Relaxed structures: CdZnIn4O8

In CdZnIn4O8, one O atom in 16 (next to 3 In and 1 Zn) was replaced by H or N. All runs used one cell of 28 atoms, in which the atoms and the lattice relaxed.

CdZnIn4O8 (I-4m2), relaxed in PBEsol (Quantum ESPRESSO):
{"group": "I-4m2", "cell": {"a": 6.4, "c": 9.049}, "sites": [["Cd", "2d", 0, 0.5, 0.75], ["In", "8i", 0, 0.2507, 0.1253], ["O", "8i", 0, 0.2243, 0.8878], ["O", "8i", 0, 0.2627, 0.3687], ["Zn", "2b", 0, 0, 0.5]]}

H substituting for O (next to 3 In and 1 Zn) in CdZnIn4O8 (I-4m2), 1 in 16, relaxed in PBEsol (Quantum ESPRESSO):
28
Lattice="-4.5504 0 4.5504 -4.5427 0.0123 -4.5427 0.0123 -9.1163 0.0123" pbc="T T T"
Zn -4.495 -4.648 -4.495
O -3.513 -8.103 -3.513
In -5.672 -7.954 -3.38
In -3.443 -1.149 -3.443
O -5.717 -5.756 -3.303
O -3.318 -3.37 -3.318
Cd -2.282 -6.797 -2.282
O -5.721 -7.915 -1.171
O -7.853 -5.756 -1.167
In -3.476 -3.383 -1.152
O -3.361 -1.212 -1.211
In -1.196 -0.993 -1.196
In -7.93 -7.954 -1.121
In -5.66 -5.711 -1.11
O -5.602 -3.53 -1.052
O -1.006 -8.012 -1.006
O -3.498 -5.522 -0.997
H -0.971 -3.675 -0.971
Zn -4.528 -9.075 0.023
O -3.547 -3.508 1.004
O -1.05 -1.027 0.955
O -5.547 -5.522 1.053
In -5.702 -3.383 1.075
O -3.34 -7.893 1.211
In -3.383 -5.674 1.167
O -5.762 -1.212 1.189
Cd -2.295 -2.24 2.255
O -3.596 -1.027 3.5

N substituting for O (next to 3 In and 1 Zn) in CdZnIn4O8 (I-4m2), 1 in 16, spin-polarized, relaxed in PBEsol (Quantum ESPRESSO):
28
Lattice="-4.5223 0 4.5223 -4.5303 0.0198 -4.5303 0.0198 -9.0732 0.0198" pbc="T T T"
O -3.501 -8.042 -3.501
In -3.398 -1.124 -3.398
O -5.699 -5.721 -3.316
O -3.337 -3.335 -3.337
Cd -2.251 -6.799 -2.251
Cd -6.769 -2.25 -2.247
O -5.702 -7.87 -1.18
O -7.838 -5.721 -1.177
N -1.163 -3.354 -1.163
O -3.361 -1.163 -1.2
In -5.645 -5.668 -1.123
In -3.374 -3.386 -1.124
In -1.146 -1.126 -1.146
O -1.005 -8.063 -1.005
O -3.5 -5.551 -1
O -5.515 -3.502 -0.993
Zn -4.514 -9.056 0.008
Zn -0.02 -4.514 -0.02
O -5.522 -5.551 1.022
O -3.491 -3.514 1.031
O -1.02 -1.014 1.013
In -5.647 -3.386 1.148
O -3.321 -7.874 1.202
In -1.118 -7.936 1.152
In -3.37 -5.67 1.152
O -5.723 -1.163 1.162
In -3.371 -7.936 3.404
O -3.509 -1.014 3.502
